Relaxed structures: SbNi2AlO6

In SbNi2AlO6, one Al atom in 4 was replaced by Zn or Sn. All runs used one cell of 40 atoms, in which the atoms and the lattice relaxed.

Zn substituting for Al in SbNi2AlO6 (R3), 1 in 4, spin-polarized, relaxed in PBE (VASP):
{"group": "R3", "cell": {"a": 10.221, "c": 13.741}, "sites": [["Al", "9b", 0.0006, 0.5015, 0.8009], ["Ni", "3a", 0, 0, 0.0009], ["Ni", "3a", 0, 0, 0.5061], ["Ni", "9b", 0.0018, 0.4993, 0.0025], ["Ni", "9b", 0.1663, 0.3345, 0.8394], ["O", "9b", 0.0169, 0.6754, 0.7387], ["O", "9b", 0.0171, 0.1883, 0.7337], ["O", "9b", 0.022, 0.84, 0.2342], ["O", "9b", 0.0222, 0.3398, 0.2317], ["O", "9b", 0.1531, 0.1522, 0.9061], ["O", "9b", 0.1582, 0.4866, 0.7361], ["O", "9b", 0.1603, 0.0136, 0.4025], ["O", "9b", 0.1604, 0.6822, 0.2339], ["Sb", "3a", 0, 0, 0.3048], ["Sb", "9b", 0.1668, 0.832, 0.6375], ["Zn", "3a", 0, 0, 0.7912]]}

Sn substituting for Al in SbNi2AlO6 (R3), 1 in 4, spin-polarized, relaxed in PBE (VASP):
{"group": "R3", "cell": {"a": 10.307, "c": 13.852}, "sites": [["Al", "9b", 0.1661, 0.8313, 0.134], ["Ni", "3a", 0, 0, 0.0107], ["Ni", "3a", 0, 0, 0.505], ["Ni", "9b", 0.0044, 0.503, 0.0016], ["Ni", "9b", 0.1691, 0.343, 0.8386], ["O", "9b", 0.0039, 0.8483, 0.9049], ["O", "9b", 0.0145, 0.1852, 0.7347], ["O", "9b", 0.0191, 0.6754, 0.7376], ["O", "9b", 0.0229, 0.8422, 0.2328], ["O", "9b", 0.0236, 0.3403, 0.2316], ["O", "9b", 0.1545, 0.4834, 0.7366], ["O", "9b", 0.1599, 0.0139, 0.4022], ["O", "9b", 0.1604, 0.6821, 0.2339], ["Sb", "3a", 0, 0, 0.3046], ["Sb", "9b", 0.1675, 0.3352, 0.6361], ["Sn", "3a", 0, 0, 0.8005]]}
